Relaxed structures: Nb2Cr3Co

Superlattices of Nb2Cr3Co and Ta2Cr3Co were built with (11-20) interfaces. Each has n planes of Nb and then n of Ta, and n was varied. Indices refer to the conventional cell of the ordered crystal (R-3m). On the cubic axes of the simpler crystal in which Cr and Co aren't told apart, (11-20) is of the type {110}. Each stands free: its atoms and lattice relaxed, so the two kinds of layer share one in-plane lattice. The two pure crystals are given unstrained, in the same structure.

Ta2Cr3Co (R-3m), spin-polarized, relaxed in HSE06 (doubtful):
{"group": "R-3m", "cell": {"a": 4.905, "c": 11.907}, "sites": [["Co", "3a", 0, 0, 0], ["Cr", "9d", 0, 0.5, 0.5], ["Ta", "6c", 0, 0, 0.3769]]}
